Computed properties of LaAlS3 (R-3c)

LaAlS3 was derived from LaAlO3 (R-3c) by replacing O by S.

We optimised the atoms and lattice with plane-wave r2SCAN in VASP, keeping the symmetry. For comparison we relaxed it with the hybrid HSE06 (VASP), PBEsol (Quantum ESPRESSO) and the machine-learned potential MACE-MPA-0+D3(BJ).

Computing times, on virtual CPUs of a shared Intel Xeon server
Method | k-points | One run
r2SCAN (VASP) | 5×5×5 | not given
PBEsol (Quantum ESPRESSO) | 5×5×5 | 3.7 min on 2 CPUs
TPSS (Quantum ESPRESSO) | 5×5×5 | 6.9 min on 8 CPUs
HSE06 (VASP) | 3×3×3 | not given
MACE-MPA-0+D3(BJ) | n/a | under 1 s on 1 CPU
One run is the wall time to compute the 10-atom cell from scratch, at fixed geometry with those k-points, plus any analysis of its bands, orbitals and charges, which differs between methods. Semilocal runs correct the energies, forces and stresses of HSE06 (VASP) for a coarse k-mesh, and a single run's time leaves them out.

The formation energy's elemental references include the S8 molecule. The HSE06 k-mesh is coarse, which can put its gap about 0.05 eV off.

{"space_group": "R-3c (No. 167, hexagonal axes)", "abc_angstrom": [6.754, 6.754, 15.539], "angles": [90, 90, 120], "sites": [["S", "18e", 0, 0.4195, 0.25], ["Al", "6b", 0, 0, 0], ["La", "6a", 0, 0, 0.25]]}

Al has 6 S at 2.40 Å.

Property | r2SCAN | HSE06 | PBEsol | MACE-MPA-0+D3(BJ)
Band gap (eV) | 1.78 | 2.21 | 1.32 | n/a
Formation energy (eV/atom) | −1.814 | −1.718 | −1.620 | −1.723
Volume per atom (Å³) | 20.46 | 20.29 | 19.95 | 19.90
Harmonic-mean electron mass (m_e) | 0.734 | n/a | n/a | n/a
Harmonic-mean hole mass (m_e) | 0.49 | n/a | n/a | n/a
Highest TO phonon at Γ (cm⁻¹) | n/a | n/a | 384 | 382

In r2SCAN the gap is direct; the valence edge is mainly S p; the conduction edge is mainly Al s and La d. WC in the program GPAW has no result, as it didn't converge within the allowed steps.

At 0 K, r2SCAN finds it unstable against strain, though PBEsol finds no imaginary vibration at the zone centre.